Relaxed structures: WN

Films of WN with (11-20) faces were cut to different thicknesses. Each has the bulk's composition, and bare surfaces. The in-plane lattice was held at the bulk's, and all atoms relaxed.

The (11-20) surface of WN (P-6m2), 11.4 Å film, relaxed in PBEsol (Quantum ESPRESSO):
16
Lattice="2.8796 0 0 0 4.9207 0 0 0 22.9703" pbc="T T F"
N 0 0.84 6.584
W 1.44 2.349 6.68
W 1.44 0.029 7.853
N 0 3.331 7.911
W 1.44 2.481 9.33
N 0 0.823 9.368
W 1.44 4.915 10.738
N 0 3.275 10.763
N 0 0.815 12.208
W 1.44 2.455 12.232
W 1.44 0.021 13.64
N 0 3.283 13.602
N 0 0.871 15.059
W 1.44 2.489 15.117
W 1.44 4.81 16.29
N 0 3.3 16.387

The (11-20) surface of WN (P-6m2), 14.2 Å film, relaxed in PBEsol (Quantum ESPRESSO):
20
Lattice="2.8796 0 0 0 4.9207 0 0 0 25.819" pbc="T T F"
N 0 0.843 6.587
W 1.44 2.349 6.683
W 1.44 0.024 7.861
N 0 3.325 7.913
W 1.44 2.478 9.342
N 0 0.819 9.367
W 1.44 0.001 10.77
N 0 3.285 10.771
N 0 0.816 12.204
W 1.44 2.462 12.22
W 1.44 0.002 13.599
N 0 3.276 13.615
N 0 0.824 15.048
W 1.44 2.462 15.049
W 1.44 0.017 16.477
N 0 3.279 16.452
N 0 0.865 17.905
W 1.44 2.485 17.958
W 1.44 4.81 19.136
N 0 3.303 19.232
